Relaxed structures: Cd7S2Se3Te2

In Cd7S2Se3Te2, one Te atom in 6 (site 2 of 2) was replaced by As or Sb. All runs used one cell of 42 atoms, in which the atoms and the lattice relaxed.

Cd7S2Se3Te2 (Cm), relaxed in r2SCAN+D4:
{"group": "Cm", "cell": {"a": 7.535, "b": 4.35, "c": 25.049, "beta": 95.76}, "sites": [["Cd", "2a", 0.0767, 0.5, 0.73], ["Cd", "2a", 0.1434, 0, 0.4302], ["Cd", "2a", 0.2135, 0.5, 0.1405], ["Cd", "2a", 0.2864, 0, 0.8591], ["Cd", "2a", 0.3569, 0.5, 0.5706], ["Cd", "2a", 0.4236, 0, 0.2708], ["Cd", "2a", 0.5, 0.5, 0.9999], ["S", "2a", 0.1105, 0.5, 0.8314], ["S", "2a", 0.2475, 0.5, 0.2425], ["Se", "2a", 0.0353, 0, 0.106], ["Se", "2a", 0.1786, 0, 0.5358], ["Se", "2a", 0.3218, 0, 0.9655], ["Te", "2a", 0.3945, 0.5, 0.6836], ["Te", "2a", 0.4613, 0, 0.384]]}

Cd7S2Se3Te2 (started in Cm), relaxed in HSE06:
{"group": "R3m", "cell": {"a": 4.373, "c": 75.205}, "sites": [["Cd", "3a", 0, 0, 0.1434], ["Cd", "3a", 0, 0, 0.2864], ["Cd", "3a", 0, 0, 0.4238], ["Cd", "3a", 0, 0, 0.5765], ["Cd", "3a", 0, 0, 0.7136], ["Cd", "3a", 0, 0, 0.8569], ["Cd", "3a", 0, 0, 0], ["S", "3a", 0, 0, 0.6103], ["S", "3a", 0, 0, 0.7475], ["Se", "3a", 0, 0, 0.0354], ["Se", "3a", 0, 0, 0.1786], ["Se", "3a", 0, 0, 0.3218], ["Te", "3a", 0, 0, 0.4615], ["Te", "3a", 0, 0, 0.8945]]}

Cd7S2Se3Te2 (started in Cm), relaxed in HISS:
{"group": "R3m", "cell": {"a": 4.348, "c": 74.773}, "sites": [["Cd", "3a", 0, 0, 0.1434], ["Cd", "3a", 0, 0, 0.2864], ["Cd", "3a", 0, 0, 0.4237], ["Cd", "3a", 0, 0, 0.5765], ["Cd", "3a", 0, 0, 0.7136], ["Cd", "3a", 0, 0, 0.8569], ["Cd", "3a", 0, 0, 0], ["S", "3a", 0, 0, 0.6103], ["S", "3a", 0, 0, 0.7475], ["Se", "3a", 0, 0, 0.0354], ["Se", "3a", 0, 0, 0.1786], ["Se", "3a", 0, 0, 0.3218], ["Te", "3a", 0, 0, 0.4615], ["Te", "3a", 0, 0, 0.8945]]}

As substituting for Te (site 2 of 2) in Cd7S2Se3Te2 (Cm), 1 in 6, spin-polarized, relaxed in r2SCAN:
42
Lattice="6.5051 -3.7557 -0.0003 6.5051 3.7558 -0.0002 -2.1693 1.2524 25.0773" pbc="T T T"
Cd 0.001 0 0.028
Cd 4.337 -0.001 0.028
Cd 8.673 0 0.028
Se 0.005 0.003 2.675
Se 4.337 -0.005 2.674
Se 8.669 0.003 2.674
Cd 10.842 1.243 3.571
Cd 2.176 1.257 3.571
Cd 6.497 1.257 3.571
S 10.842 1.246 6.111
S 2.174 1.255 6.112
S 6.5 1.255 6.111
Cd 2.168 -1.252 6.806
Cd 6.505 -1.252 6.806
Cd 4.337 2.504 6.968
As 4.336 2.504 9.589
Te 2.168 -1.252 9.663
Te 6.505 -1.252 9.663
Cd 8.842 -0.097 10.727
Cd 4.336 0.195 10.727
Cd 6.336 3.659 10.727
Se 0 0.001 13.383
Se 4.336 -0.001 13.382
Se 8.672 0.001 13.382
Cd 10.841 1.246 14.269
Cd 2.174 1.256 14.269
Cd 6.499 1.256 14.269
Te 4.336 -2.501 17.106
Te 2.166 1.251 17.107
Te 6.506 1.252 17.106
Cd 2.168 -1.252 18.303
Cd 6.505 -1.251 18.303
Cd 4.336 2.504 18.298
S 2.168 -1.252 20.83
S 6.504 -1.251 20.83
S 4.336 2.504 20.827
Cd 4.336 0.001 21.559
Cd 8.673 0 21.56
Cd 6.504 3.756 21.559
Se -0.001 0 24.211
Se 4.336 0.001 24.21
Se 8.673 0 24.212

As substituting for Te (site 2 of 2) in Cd7S2Se3Te2 (Cm), 1 in 6, spin-polarized, relaxed in PBEsol:
42
Lattice="6.4433 -3.72 -0.0005 6.4433 3.7201 -0.0002 -2.1491 1.2408 24.8621" pbc="T T T"
Cd 0 0 0.029
Cd 4.295 -0.001 0.029
Cd 8.591 0 0.028
Se 0.004 0.003 2.652
Se 4.295 -0.004 2.652
Se 8.587 0.003 2.652
Cd 2.154 1.244 3.546
Cd 6.436 1.244 3.546
Cd 10.738 1.233 3.546
S 2.153 1.243 6.064
S 6.437 1.244 6.064
S 10.739 1.234 6.064
Cd 2.147 -1.24 6.753
Cd 6.443 -1.24 6.753
Cd 4.295 2.48 6.902
As 4.295 2.48 9.502
Te 2.147 -1.24 9.579
Te 6.443 -1.24 9.579
Cd 8.754 -0.094 10.635
Cd 4.295 0.189 10.635
Cd 6.279 3.626 10.635
Se 0.002 0.002 13.266
Se 4.295 -0.002 13.265
Se 8.588 0.002 13.265
Cd 2.154 1.244 14.148
Cd 6.436 1.244 14.147
Cd 10.738 1.232 14.147
Te 4.295 -2.477 16.956
Te 2.145 1.239 16.956
Te 6.444 1.24 16.956
Cd 2.147 -1.24 18.147
Cd 6.442 -1.239 18.147
Cd 4.294 2.481 18.142
S 4.294 2.481 20.647
S 2.147 -1.239 20.65
S 6.442 -1.239 20.65
Cd 4.294 0.002 21.369
Cd 8.591 0 21.37
Cd 6.441 3.72 21.369
Se -0.001 0.001 24
Se 4.294 0.001 24
Se 8.59 0.001 24.001

As substituting for Te (site 2 of 2) in Cd7S2Se3Te2 (Cm), 1 in 6, spin-polarized, relaxed in r2SCAN+D4:
42
Lattice="6.4779 -3.74 -0.0003 6.4779 3.74 -0.0001 -2.1601 1.2471 24.9849" pbc="T T T"
Cd 0.001 0 0.028
Cd 4.319 -0.001 0.028
Cd 8.637 0 0.028
Se 0.005 0.003 2.665
Se 4.318 -0.006 2.665
Se 8.632 0.003 2.664
Cd 10.796 1.238 3.559
Cd 2.167 1.251 3.559
Cd 6.47 1.251 3.559
S 10.796 1.24 6.09
S 2.165 1.25 6.091
S 6.472 1.25 6.09
Cd 2.159 -1.247 6.782
Cd 6.478 -1.247 6.782
Cd 4.319 2.493 6.938
As 4.318 2.494 9.548
Te 2.159 -1.246 9.626
Te 6.478 -1.246 9.626
Cd 8.806 -0.097 10.688
Cd 4.318 0.195 10.688
Cd 6.309 3.643 10.688
Se 0.001 0.001 13.332
Se 4.318 -0.002 13.332
Se 8.635 0.001 13.332
Cd 10.796 1.24 14.216
Cd 2.165 1.251 14.217
Cd 6.471 1.251 14.216
Te 4.318 -2.491 17.041
Te 2.157 1.246 17.041
Te 6.479 1.246 17.041
Cd 2.159 -1.247 18.239
Cd 6.477 -1.246 18.239
Cd 4.318 2.494 18.232
S 2.159 -1.247 20.757
S 6.477 -1.246 20.757
S 4.318 2.494 20.753
Cd 4.318 0.001 21.478
Cd 8.637 0 21.48
Cd 6.476 3.74 21.478
Se -0.001 0 24.121
Se 4.318 0.001 24.12
Se 8.637 0 24.122

Sb substituting for Te (site 2 of 2) in Cd7S2Se3Te2 (Cm), 1 in 6, relaxed in r2SCAN:
42
Lattice="6.5245 -3.7669 0 6.524 3.7661 0 -2.1749 1.2557 25.1819" pbc="T T T"
Se 4.349 0.005 2.648
Se 8.704 -0.003 2.648
Se 6.519 3.763 2.648
Cd 4.35 -2.505 3.529
Cd 2.169 1.252 3.529
Cd 6.53 1.252 3.53
S 4.35 -2.497 6.075
S 2.162 1.248 6.075
S 6.537 1.248 6.076
Cd 2.175 -1.256 6.796
Cd 6.525 -1.256 6.796
Cd 4.349 2.511 6.843
Sb 4.346 2.512 9.615
Te 2.176 -1.255 9.678
Te 6.524 -1.258 9.678
Cd 8.762 -0.037 10.867
Cd 4.352 0.076 10.867
Cd 6.459 3.726 10.867
Se 0.013 0.007 13.507
Se 4.35 -0.015 13.507
Se 8.686 0.007 13.507
Cd 10.874 1.239 14.397
Cd 2.188 1.263 14.397
Cd 6.51 1.263 14.398
Te 2.177 1.257 17.221
Te 6.522 1.256 17.222
Te 10.873 1.252 17.221
Cd 2.175 -1.255 18.393
Cd 6.524 -1.256 18.393
Cd 4.35 2.511 18.401
S 2.175 -1.255 20.926
S 6.524 -1.256 20.926
S 4.35 2.511 20.932
Cd 0.001 0.001 21.644
Cd 4.349 -0.001 21.644
Cd 8.698 0 21.641
Se 0 0 24.301
Se 4.349 -0.001 24.301
Se 8.699 0 24.297
Cd 2.175 1.257 25.178
Cd 6.525 1.255 25.178
Cd 4.348 5.021 25.178

Sb substituting for Te (site 2 of 2) in Cd7S2Se3Te2 (Cm), 1 in 6, relaxed in PBEsol:
42
Lattice="6.4601 -3.7298 -0.0004 6.46 3.7296 -0.0002 -2.1545 1.2439 24.9788" pbc="T T T"
Cd 4.307 0.001 -0.001
Cd 8.615 -0.001 -0.002
Cd 6.459 3.729 -0.001
Se 4.307 0.006 2.628
Se 8.619 -0.003 2.627
Se 6.454 3.727 2.628
Cd 4.307 -2.479 3.507
Cd 2.146 1.239 3.507
Cd 6.467 1.239 3.507
S 4.307 -2.473 6.032
S 2.142 1.237 6.032
S 6.471 1.237 6.032
Cd 2.153 -1.243 6.743
Cd 6.46 -1.243 6.743
Cd 4.307 2.486 6.78
Sb 4.305 2.487 9.531
Te 2.153 -1.242 9.596
Te 6.459 -1.243 9.596
Cd 8.674 -0.035 10.779
Cd 4.307 0.072 10.78
Cd 6.398 3.694 10.78
Se 0.013 0.008 13.396
Se 4.306 -0.015 13.396
Se 8.599 0.008 13.396
Cd 10.766 1.227 14.28
Cd 2.167 1.252 14.28
Cd 6.445 1.252 14.28
Te 2.155 1.245 17.078
Te 6.457 1.245 17.078
Te 10.766 1.24 17.077
Cd 2.153 -1.242 18.248
Cd 6.459 -1.243 18.248
Cd 4.306 2.487 18.258
S 2.153 -1.242 20.755
S 6.459 -1.243 20.755
S 4.306 2.487 20.762
Cd 0 0.001 21.467
Cd 4.306 -0.001 21.467
Cd 8.611 0.001 21.464
Se -0.001 0.001 24.102
Se 4.306 0 24.102
Se 8.612 0.001 24.098

Sb substituting for Te (site 2 of 2) in Cd7S2Se3Te2 (Cm), 1 in 6, relaxed in r2SCAN+D4:
42
Lattice="6.4969 -3.751 -0.0002 6.4967 3.7506 -0.0001 -2.1662 1.2507 25.0904" pbc="T T T"
Se 4.331 0.006 2.638
Se 8.667 -0.003 2.638
Se 6.491 3.748 2.638
Cd 4.331 -2.493 3.517
Cd 2.159 1.247 3.517
Cd 6.503 1.246 3.517
S 4.331 -2.486 6.054
S 2.153 1.243 6.054
S 6.509 1.243 6.054
Cd 2.166 -1.251 6.772
Cd 6.497 -1.251 6.772
Cd 4.331 2.5 6.811
Te 6.496 -1.251 9.641
Te 2.166 -1.25 9.641
Sb 4.33 2.501 9.573
Cd 8.727 -0.038 10.827
Cd 4.332 0.077 10.828
Cd 6.43 3.712 10.828
Se 0.013 0.008 13.458
Se 4.331 -0.016 13.458
Se 8.648 0.008 13.457
Cd 10.827 1.233 14.345
Cd 2.18 1.259 14.345
Cd 6.482 1.259 14.345
Te 10.827 1.247 17.157
Te 2.167 1.252 17.157
Te 6.494 1.252 17.157
Cd 6.496 -1.25 18.329
Cd 2.165 -1.25 18.329
Cd 4.331 2.5 18.338
S 6.496 -1.25 20.854
S 2.165 -1.25 20.854
S 4.331 2.5 20.86
Cd 0.001 0.001 21.565
Cd 4.331 -0.001 21.565
Cd 8.661 0.001 21.561
Se 0 0 24.212
Se 4.331 0 24.212
Se 8.662 0 24.208
Cd 6.497 1.25 25.086
Cd 2.165 1.252 25.087
Cd 4.33 5 25.087

Sb substituting for Te (site 2 of 2) in Cd7S2Se3Te2 (Cm), 1 in 6, relaxed in HSE06:
42
Lattice="6.5316 -3.771 0.0006 6.5304 3.7691 0.0003 -2.1755 1.256 25.2401" pbc="T T T"
Se 4.354 0.004 2.654
Se 8.712 -0.004 2.654
Se 6.526 3.766 2.654
Cd 4.355 -2.508 3.54
Cd 2.172 1.253 3.54
Cd 6.537 1.252 3.541
S 4.355 -2.499 6.089
S 2.164 1.248 6.089
S 6.545 1.248 6.09
Cd 2.178 -1.258 6.816
Cd 6.532 -1.258 6.817
Cd 4.354 2.512 6.864
Sb 4.349 2.515 9.641
Te 2.181 -1.256 9.704
Te 6.532 -1.262 9.704
Cd 8.765 -0.034 10.899
Cd 4.359 0.071 10.898
Cd 6.471 3.728 10.898
Se 0.012 0.005 13.542
Se 4.355 -0.013 13.542
Se 8.698 0.005 13.543
Cd 10.886 1.242 14.434
Cd 2.189 1.262 14.433
Cd 6.521 1.262 14.434
Te 2.18 1.257 17.261
Te 6.53 1.256 17.262
Te 10.886 1.252 17.261
Cd 2.179 -1.257 18.428
Cd 6.532 -1.259 18.428
Cd 4.355 2.512 18.435
S 2.178 -1.257 20.965
S 6.532 -1.259 20.965
S 4.355 2.512 20.97
Cd 0.002 0 21.694
Cd 4.355 -0.003 21.695
Cd 8.709 -0.002 21.693
Se 0.002 -0.001 24.355
Se 4.355 -0.002 24.355
Se 8.709 -0.002 24.352
Cd 2.179 1.257 25.237
Cd 6.533 1.254 25.238
Cd 4.354 5.024 25.237
